Relaxed structures: Cu2HgBr3I

One point defect at a time was put into Cu2HgBr3I: Cu vacancy (site 1 of 2); Br-on-I antisite. The perfect cell has 35 atoms. Its lattice was held, and the atoms relaxed.

A neutral Cu vacancy (site 1 of 2) in Cu2HgBr3I (P1), 35-atom cell, relaxed in r2SCAN:
34
Lattice="2.5603 8.8484 -5.7869 8.9031 -3.1049 -5.7532 -2.8507 -9.0393 -5.7454" pbc="T T T"
I 7.281 -1.963 -15.681
Cu 8.54 -0.196 -14.348
Br 7.267 -4.866 -12.982
Br 4.217 -1.509 -13.029
Br 7.09 1.204 -12.978
Cu 5.663 -0.168 -11.571
Cu 5.862 -6.233 -11.526
Hg 8.814 2.87 -11.542
Hg 2.738 -3.075 -11.325
Br 7.286 -7.571 -10.05
Br 7.027 -1.621 -10.124
Br 6.941 4.338 -10.107
Br 1.076 -1.581 -10.008
I 4.387 -4.832 -9.934
I 4.239 1.182 -9.894
Cu -0.064 -3.122 -8.556
Cu 5.784 -3.114 -8.598
Cu 5.681 2.895 -8.592
Br -1.491 -7.681 -7.343
Br 7.438 -4.321 -7.348
Br 4.285 -1.723 -7.262
Br 7.231 1.537 -7.265
Br 4.157 4.26 -7.255
Br 1.47 -4.453 -7.199
Br 1.264 1.617 -7.243
Cu 2.967 -3.141 -5.771
Cu 2.765 2.905 -5.781
Hg -0.072 -6.212 -5.731
Hg -0.113 -0.111 -5.665
Hg 5.907 -0.223 -5.603
Br 4.164 1.457 -4.381
I 1.533 -1.739 -4.14
I 1.292 4.237 -4.129
Cu 2.924 0.011 -2.813

A neutral Cu vacancy (site 1 of 2) in Cu2HgBr3I (P1), 35-atom cell, relaxed in PBEsol:
34
Lattice="2.5154 8.7174 -5.6878 8.7879 -3.0806 -5.6697 -2.8174 -8.9283 -5.6893" pbc="T T T"
I 7.18 -1.99 -15.448
Cu 8.428 -0.231 -14.144
Br 4.167 -1.517 -12.864
Br 7.157 -4.831 -12.822
Br 6.982 1.155 -12.806
Cu 5.771 -6.165 -11.366
Cu 5.571 -0.194 -11.403
Hg 8.667 2.789 -11.365
Hg 2.692 -3.062 -11.187
Br 6.928 -1.615 -9.975
Br 7.19 -7.48 -9.916
Br 1.035 -1.565 -9.89
Br 6.834 4.266 -9.949
I 4.314 -4.802 -9.777
I 4.166 1.127 -9.735
Cu -0.081 -3.1 -8.459
Cu 5.707 -3.101 -8.481
Cu 5.592 2.826 -8.465
Br -1.477 -7.598 -7.261
Br 7.355 -4.256 -7.225
Br 4.218 -1.713 -7.175
Br 7.149 1.506 -7.165
Br 1.258 1.584 -7.151
Br 4.089 4.185 -7.153
Br 1.462 -4.392 -7.123
Hg -0.062 -6.123 -5.671
Cu 2.914 -3.096 -5.686
Cu 2.72 2.851 -5.683
Hg -0.124 -0.125 -5.598
Hg 5.83 -0.244 -5.537
Br 4.115 1.43 -4.307
I 1.497 -1.739 -4.058
I 1.263 4.149 -4.041
Cu 2.886 -0.003 -2.776

A neutral Br-on-I antisite in Cu2HgBr3I (P1), 35-atom cell, relaxed in r2SCAN:
35
Lattice="2.5603 8.8484 -5.7869 8.9031 -3.1049 -5.7532 -2.8507 -9.0393 -5.7454" pbc="T T T"
I 7.194 -1.959 -15.656
Cu 8.623 -0.256 -14.34
Br 4.201 -1.526 -13.068
Br 7.285 -4.835 -12.953
Br 7.082 1.121 -13.018
Cu 5.672 -0.249 -11.555
Cu 5.859 -6.199 -11.489
Hg 2.815 -3.214 -11.456
Hg 8.575 2.791 -11.438
Br 7.283 -7.592 -10.059
Br 1.119 -1.593 -10.091
Br 7.074 -1.638 -10.079
Br 6.871 4.395 -10.086
I 4.407 -4.833 -9.864
I 4.247 1.129 -9.91
Cu -0.123 -3.09 -8.594
Cu 5.626 2.872 -8.601
Cu 5.824 -3.123 -8.55
Br -1.48 -7.709 -7.281
Br 7.463 -4.438 -7.289
Br 1.313 1.551 -7.252
Br 7.248 1.589 -7.277
Br 4.093 4.286 -7.322
Br 1.463 -4.339 -7.202
Br 4.326 -1.714 -7.235
Cu 2.764 2.917 -5.802
Hg 0.06 -6.106 -5.694
Cu 2.919 -3.032 -5.724
Hg 5.88 -0.106 -5.656
Hg -0.096 -0.117 -5.643
Br 4.143 1.497 -4.343
Br 1.604 -1.608 -4.223
I 1.306 4.248 -4.147
Cu 2.912 -0.025 -2.858
Cu -0.002 -0.032 -0.028

A neutral Br-on-I antisite in Cu2HgBr3I (P1), 35-atom cell, relaxed in PBEsol:
35
Lattice="2.5154 8.7174 -5.6878 8.7879 -3.0806 -5.6697 -2.8174 -8.9283 -5.6893" pbc="T T T"
I 7.072 -1.985 -15.416
Cu 8.49 -0.292 -14.14
Br 4.152 -1.528 -12.896
Br 7.178 -4.802 -12.79
Br 6.971 1.078 -12.841
Cu 5.58 -0.266 -11.385
Cu 5.765 -6.138 -11.339
Hg 2.764 -3.196 -11.302
Hg 8.452 2.719 -11.27
Br 1.091 -1.58 -9.951
Br 7.178 -7.508 -9.927
Br 6.974 -1.63 -9.932
Br 6.77 4.322 -9.928
I 4.334 -4.81 -9.712
I 4.172 1.074 -9.743
Cu -0.131 -3.072 -8.486
Cu 5.543 2.808 -8.475
Cu 5.744 -3.11 -8.441
Br -1.465 -7.62 -7.208
Br 7.377 -4.39 -7.196
Br 4.262 -1.708 -7.153
Br 1.302 1.528 -7.164
Br 7.166 1.554 -7.182
Br 4.03 4.21 -7.217
Br 1.457 -4.291 -7.123
Cu 8.777 -3.103 -5.692
Cu 2.715 2.866 -5.707
Hg 0.056 -6.035 -5.629
Cu 2.875 -2.998 -5.647
Hg -0.101 -0.126 -5.574
Hg 5.798 -0.123 -5.582
Br 4.093 1.479 -4.27
Br 1.584 -1.604 -4.151
I 1.274 4.163 -4.057
Cu 2.879 -0.035 -2.817
